Monoclinic Ni4SiGe3 from first principles

The starting structure is that of NiGe (Pnma), with 1/4 of the Ge replaced by Si in one ordered arrangement.

How was it computed?
Structure relaxed by LDA in the program VASP. Relaxed separately: the machine-learned potential PET-OMat-S.

Computing times, on virtual CPUs of a shared server
Method | k-points | One run
LDA (VASP) | 6×9×3 | 2.9 min on 6 CPUs
PET-OMat-S | n/a | under 1 s on 1 CPU
One run is the wall time to compute the 16-atom cell from scratch, at fixed geometry with those k-points, plus any analysis of its bands, orbitals and charges, which differs between methods.

The density of states is a broadened average over interpolated bands, and can be 20% or more from the value at the Fermi level itself. The properties listed below are for a state with no moment on Ni. The k-mesh alone can make changes of about 3% in the density of states, so its trend here is hardly resolved.

Where are the atoms?
{"space_group": "P21/m (No. 11)", "abc_angstrom": [5.246, 3.371, 11.299], "angles": [90, 90.13, 90], "sites": [["Si", "2e", 0.1843, 0.25, 0.4595], ["Ni", "2e", 0.5074, 0.25, 0.0958], ["Ni", "2e", 0.007, 0.25, 0.1581], ["Ni", "2e", 0.5128, 0.25, 0.5884], ["Ni", "2e", 0.0022, 0.25, 0.6485], ["Ge", "2e", 0.3118, 0.75, 0.2093], ["Ge", "2e", 0.1889, 0.25, 0.956], ["Ge", "2e", 0.6887, 0.25, 0.2983]]}

What does the calculation predict?
Formation energy (eV/atom): LDA gives −0.443, PET-OMat-S gives −0.333
Volume per atom (Å³): LDA gives 12.49, PET-OMat-S gives 13.27
Bulk modulus (GPa): PET-OMat-S gives 139
Density of states within 0.4 eV of E_F (states/eV per atom): LDA gives 0.29

It has no band gap in LDA.

What is known of its stability?
At 0 K, PET-OMat-S finds no imaginary vibration in a supercell of 64 atoms.